Computed properties of Ir2NiRhAl8 (C222)

This crystal was modelled from Ir2PtCuAl8 (C222; itself made from Al2Cu by substitution) by replacing Pt by Ni, then replacing Cu by Rh.

PBEsol: plane-wave DFT (GPAW), gave the structure
MACE-MPA-0: machine-learned potential, relaxed for itself
PBE: plane-wave DFT (VASP), relaxed for itself

Computing times, on virtual CPUs of a shared server
Method | k-points | One run
PBEsol (GPAW) | 7×7×4 | 2.4 min on 6 CPUs
PBE (VASP) | 7×7×4 | not given
r2SCAN (VASP) | 7×7×4 | not given
MACE-MPA-0 | n/a | 1.6 s on 1 CPU
One run is the wall time to compute the 12-atom cell from scratch, at fixed geometry with those k-points, plus any analysis of its bands, orbitals and charges, which differs between methods.

The density of states is a broadened average over interpolated bands, and can be 20% or more from the value at the Fermi level itself. The properties listed below are for a state with no moment on Ni.

Property | PBEsol | MACE-MPA-0 | PBE
Formation energy (eV/atom) | −0.576 | −0.626 | −0.598
Volume per atom (Å³) | 15.45 | 15.92 | 15.82
Bulk modulus (GPa) | n/a | 71 | n/a
Density of states within 0.4 eV of E_F (states/eV per atom) | 0.43 | n/a | 0.43

It has no band gap in PBEsol.

At 0 K, MACE-MPA-0 finds no imaginary vibration in a supercell of 48 atoms.

The crystal is orthorhombic (C222). Its primitive cell in fractional coordinates:
a, b, c = 4.953, 4.953, 8.305 Å; α, β, γ = 90°, 90°, 114.54°
Al 0.6864 0.8228 0.7481
Al 0 0.5 0.5657
Al 0 0.5 0.9313
Al 0.3136 0.1772 0.7481
Al 0.1772 0.3136 0.2519
Al 0.5 0 0.0687
Al 0.5 0 0.4343
Al 0.8228 0.6864 0.2519
Rh 0.5 0.5 0
Ir 0 0 0
Ir 0.5 0.5 0.5
Ni 0 0 0.5